Relaxed structures: CsLaMoO5

Hydrostatic pressure was applied to CsLaMoO5. The atoms and the lattice relaxed at each pressure.

CsLaMoO5 (P4/nmm), relaxed in PBEsol (VASP):
{"group": "P4/nmm", "origin": 2, "cell": {"a": 5.853, "c": 8.68}, "sites": [["Cs", "2a", 0.25, 0.75, 0], ["La", "2b", 0.25, 0.75, 0.5], ["Mo", "2c", 0.25, 0.25, 0.7201], ["O", "2c", 0.25, 0.25, 0.9236], ["O", "8j", 0.0327, 0.0327, 0.6576]]}

CsLaMoO5 (P4/nmm), at 3 GPa, relaxed in PBEsol (VASP):
{"group": "P4/nmm", "origin": 2, "cell": {"a": 5.799, "c": 8.168}, "sites": [["Cs", "2a", 0.25, 0.75, 0], ["La", "2b", 0.25, 0.75, 0.5], ["Mo", "2c", 0.25, 0.25, 0.7315], ["O", "2c", 0.25, 0.25, 0.9461], ["O", "8j", 0.0302, 0.0302, 0.6672]]}

CsLaMoO5 (P4/nmm), at 6 GPa, relaxed in PBEsol (VASP):
{"group": "P4/nmm", "origin": 2, "cell": {"a": 5.755, "c": 7.841}, "sites": [["Cs", "2a", 0.25, 0.75, 0], ["La", "2b", 0.25, 0.75, 0.5], ["Mo", "2c", 0.25, 0.25, 0.7392], ["O", "2c", 0.25, 0.25, 0.9619], ["O", "8j", 0.0284, 0.0284, 0.6737]]}

CsLaMoO5 (P4/nmm), at 9 GPa, relaxed in PBEsol (VASP):
{"group": "P4/nmm", "origin": 2, "cell": {"a": 5.717, "c": 7.613}, "sites": [["Cs", "2a", 0.25, 0.75, 0], ["La", "2b", 0.25, 0.75, 0.5], ["Mo", "2c", 0.25, 0.25, 0.7448], ["O", "2c", 0.25, 0.25, 0.9735], ["O", "8j", 0.0269, 0.0269, 0.6782]]}
